Cr3Re4 (I4/mmm)

This crystal was derived from Cr3Mn4 (I4/mmm) by replacing Mn by Re.

Method
Structure relaxed by r2SCAN in the program VASP. Also run on that structure: optPBE-vdW (VASP). Relaxed separately: PBEsol (VASP) and the machine-learned potential PET-OMat-S.

Computing times, on virtual CPUs of a shared AMD EPYC server
Method | k-points | One run
r2SCAN (VASP) | 13×13×13 | 4 min on 16 CPUs
PBEsol (VASP) | 13×13×13 | 2.5 min on 6 CPUs
optPBE-vdW (VASP) | 13×13×13 | 7.6 min on 2 CPUs
r2SCAN+rVV10 (VASP) | 13×13×13 | 12 min on 2 CPUs
PET-OMat-S | n/a | under 1 s on 1 CPU
One run is the wall time to compute the 7-atom cell from scratch, at fixed geometry with those k-points, plus any analysis of its bands, orbitals and charges, which differs between methods.

The properties listed below are for a state with no moment on Cr. optPBE-vdW is a nonlocal van der Waals functional whose exchange was fitted to molecular dimers. The density of states is a broadened average over interpolated bands, and can be 20% or more from the value at the Fermi level itself.

Structure
The crystal is tetragonal (I4/mmm). Its primitive cell in extended XYZ format, in Å:
7
Lattice="0 -2.9597 0 -2.9597 0 0 1.4798 -1.4798 -10.6285" pbc="T T T"
Cr 0 0 0
Cr -1.48 -1.48 -4.664
Cr 0 -2.96 -5.964
Re -1.48 -1.48 -7.474
Re 0 -2.96 -3.154
Re -1.48 -1.48 -1.469
Re 0 -2.96 -9.159

Stability
At 0 K, PET-OMat-S finds it unstable, with imaginary vibration in a supercell of 28 atoms (down to 56i cm⁻¹). In r2SCAN it is unstable against its elements.

Properties
Property | Method and value
Formation energy (eV/atom) | r2SCAN gives 0.164, PBEsol gives 0.091, PET-OMat-S gives 0.083
Volume per atom (Å³) | r2SCAN gives 13.30, PBEsol gives 13.16, PET-OMat-S gives 13.59
Bulk modulus (GPa) | PET-OMat-S gives 299
Density of states at E_F (states/eV per atom) | r2SCAN gives 0.95, PBEsol gives 1.10, optPBE-vdW gives 1.09

It has no band gap in r2SCAN, and the states at the Fermi level are mainly Cr d and Re d.